Relaxed structures: Ni2AuIn

The In and Au atoms of Ni2AuIn were arranged in different patterns on the sites that they share. All patterns used one cell of 16 atoms with 8 of these sites, and the atoms and the lattice relaxed.

Ni2AuIn (P42/mmc), relaxed in PBEsol (VASP):
{"group": "P4_2/mmc", "cell": {"a": 6.164, "c": 5.967}, "sites": [["Au", "2a", 0, 0, 0], ["Au", "2d", 0, 0.5, 0.5], ["In", "2b", 0.5, 0.5, 0], ["In", "2c", 0, 0.5, 0], ["Ni", "8n", 0.2498, 0.2498, 0.25]]}

Ni2AuIn (Pm-3m), relaxed in PBEsol (VASP):
{"group": "Pm-3m", "cell": {"a": 6.098}, "sites": [["Au", "1a", 0, 0, 0], ["Au", "3d", 0, 0, 0.5], ["In", "1b", 0.5, 0.5, 0.5], ["In", "3c", 0, 0.5, 0.5], ["Ni", "8g", 0.2496, 0.2496, 0.2496]]}

Ni2AuIn (P4/mmm), relaxed in r2SCAN (VASP):
{"group": "P4/mmm", "cell": {"a": 3.183, "c": 5.717}, "sites": [["Au", "1a", 0, 0, 0], ["In", "1b", 0, 0, 0.5], ["Ni", "2h", 0.5, 0.5, 0.2499]]}

Ni2AuIn (P4/mmm), relaxed in PBEsol (VASP):
{"group": "P4/mmm", "cell": {"a": 3.16, "c": 5.692}, "sites": [["Au", "1a", 0, 0, 0], ["In", "1b", 0, 0, 0.5], ["Ni", "2h", 0.5, 0.5, 0.249]]}
